Computed properties of Co2PdSe4 (P1)

Co2PdSe4 was built from Pd3Se4 (C2/m) by replacing 66.7% of the Pd by Co in an ordered pattern, then rearranging the Pd and Co atoms into a pattern of space group P1.

r2SCAN: meta-GGA DFT (our DFT code), gave the structure
HSE06: hybrid DFT (our DFT code), at the r2SCAN geometry
PBEsol: plane-wave DFT (our DFT code), relaxed for itself

Computing times, on virtual CPUs of a shared AMD EPYC server
Method | k-points | One run
r2SCAN (our DFT code) | 6×6×5 | 4.3 min on 2 CPUs
r2SCAN (GPAW) | 6×6×5 | not given
PBEsol (our DFT code) | 6×6×5 | 2.8 min on 2 CPUs
r2SCAN+rVV10 (our DFT code) | 6×6×5 | 2.9 min on 2 CPUs
HSEsol (our DFT code) | 6×6×5 | 4.6 min on 12 CPUs
HSE06 (our DFT code) | 6×6×5 | 4.1 min on 12 CPUs
One run is the wall time to compute the 14-atom cell from scratch, at fixed geometry with those k-points, plus any analysis of its bands, orbitals and charges, which differs between methods.

The properties listed below are for a state with no moment on Co. HSE06 tends to make a metal's bands too wide and its moments too large, so a GGA is often nearer to measurement. The density of states is a broadened average over interpolated bands, and can be 20% or more from the value at the Fermi level itself.

The crystal is triclinic, P1 (No. 1), with a = 6.465 Å, b = 6.630 Å, c = 7.179 Å, α = 107.2°, β = 104.2°, γ = 113.7°. Its sites are Se (0.054, 0.302, 0.822), (0.529, 0.790, 0.336), (0.975, 0.720, 0.176), (0.453, 0.206, 0.648), (0.477, 0.196, 0.190), (0.955, 0.680, 0.663), (0.511, 0.786, 0.810), (0.056, 0.328, 0.352); Pd (0.005, 0.011, 0.005), (0.751, 0.271, 0.989); Co (0.492, 0.487, 0.499), (0.241, 0.771, 0.491), (0.245, 0.726, 0.007), (0.757, 0.229, 0.512).

Property | r2SCAN | HSE06 | PBEsol
Formation energy (eV/atom) | −0.279 | n/a | −0.308
Volume per atom (Å³) | 17.49 | n/a | 16.67
Density of states within 0.4 eV of E_F (states/eV per atom) | 0.49 | 0.27 | 0.73

It has no band gap in r2SCAN, and the states at the Fermi level are mainly Se p and Co d. It has none in HSEsol or HSE06 either.

At 0 K, the machine-learned potential MACE-MPA-0 finds no imaginary vibration in a supercell of 56 atoms. In r2SCAN another ordering, of space group P-1, lies 32 meV/atom lower.